Relaxed structures: Mg6Ir2Rh

The outermost plane of Mg on both faces of a (0001) film of Mg6Ir2Rh was replaced by Ag, In or Hg. The film has 9 atoms in its cell. They relaxed, at the in-plane lattice that an earlier step gave it.

A (0001) film of Mg6Ir2Rh, about 8 Å thick (on the ordered crystal's own axes), relaxed in PBEsol:
9
Lattice="4.4797 0 0 -2.2398 3.8795 0 0 0 20.2597" pbc="T T F"
Mg 2.24 1.293 6.593
Mg 0 0 7.615
Ir 0 2.586 8.072
Mg 2.24 1.293 9.416
Rh 0 0 10.13
Mg 0 2.586 10.844
Ir 2.24 1.293 12.187
Mg 0 0 12.645
Mg 0 2.586 13.666

A (0001) film of Mg6Ir2Rh, about 8 Å thick (on the ordered crystal's own axes), relaxed in r2SCAN:
9
Lattice="4.4797 0 0 -2.2398 3.8795 0 0 0 20.2597" pbc="T T F"
Mg 2.24 1.293 6.583
Mg 0 0 7.617
Ir 0 2.586 8.055
Mg 2.24 1.293 9.412
Rh 0 0 10.13
Mg 0 2.586 10.848
Ir 2.24 1.293 12.205
Mg 0 0 12.643
Mg 0 2.586 13.677

A (0001) film of Mg6Ir2Rh, about 8 Å thick (on the ordered crystal's own axes), with Ag for the outermost Mg, relaxed in PBEsol:
9
Lattice="4.4797 0 0 -2.2398 3.8795 0 0 0 20.0733" pbc="T T F"
Ag 2.24 1.293 6.645
Mg 0 0 7.409
Ir 0 2.586 8.169
Mg 2.24 1.293 9.264
Rh 0 0 10.037
Mg 0 2.586 10.81
Ir 2.24 1.293 11.905
Mg 0 0 12.664
Ag 0 2.586 13.428

A (0001) film of Mg6Ir2Rh, about 8 Å thick (on the ordered crystal's own axes), with Ag for the outermost Mg, relaxed in r2SCAN:
9
Lattice="4.4797 0 0 -2.2398 3.8795 0 0 0 20.0733" pbc="T T F"
Ag 2.24 1.293 6.6
Mg 0 0 7.419
Ir 0 2.586 8.169
Mg 2.24 1.293 9.253
Rh 0 0 10.037
Mg 0 2.586 10.821
Ir 2.24 1.293 11.905
Mg 0 0 12.654
Ag 0 2.586 13.473

A (0001) film of Mg6Ir2Rh, about 8 Å thick (on the ordered crystal's own axes), with In for the outermost Mg, relaxed in PBEsol:
9
Lattice="4.4797 0 0 -2.2398 3.8795 0 0 0 20.0733" pbc="T T F"
In 2.24 1.293 6.599
Mg 0 0 7.509
Ir 0 2.586 7.952
Mg 2.24 1.293 9.398
Rh 0 0 10.037
Mg 0 2.586 10.675
Ir 2.24 1.293 12.121
Mg 0 0 12.564
In 0 2.586 13.474

A (0001) film of Mg6Ir2Rh, about 8 Å thick (on the ordered crystal's own axes), with In for the outermost Mg, relaxed in r2SCAN:
9
Lattice="4.4797 0 0 -2.2398 3.8795 0 0 0 20.0733" pbc="T T F"
In 2.24 1.293 6.587
Mg 0 0 7.513
Ir 0 2.586 7.942
Mg 2.24 1.293 9.397
Rh 0 0 10.037
Mg 0 2.586 10.677
Ir 2.24 1.293 12.131
Mg 0 0 12.56
In 0 2.586 13.486

A (0001) film of Mg6Ir2Rh, about 8 Å thick (on the ordered crystal's own axes), with Hg for the outermost Mg, relaxed in PBEsol:
9
Lattice="4.4797 0 0 -2.2398 3.8795 0 0 0 20.0733" pbc="T T F"
Hg 2.24 1.293 6.6
Mg 0 0 7.429
Ir 0 2.586 8.082
Mg 2.24 1.293 9.324
Rh 0 0 10.037
Mg 0 2.586 10.749
Ir 2.24 1.293 11.991
Mg 0 0 12.644
Hg 0 2.586 13.473

A (0001) film of Mg6Ir2Rh, about 8 Å thick (on the ordered crystal's own axes), with Hg for the outermost Mg, relaxed in r2SCAN:
9
Lattice="4.4797 0 0 -2.2398 3.8795 0 0 0 20.0733" pbc="T T F"
Hg 2.24 1.293 6.573
Mg 0 0 7.433
Ir 0 2.586 8.077
Mg 2.24 1.293 9.319
Rh 0 0 10.037
Mg 0 2.586 10.754
Ir 2.24 1.293 11.997
Mg 0 0 12.64
Hg 0 2.586 13.5
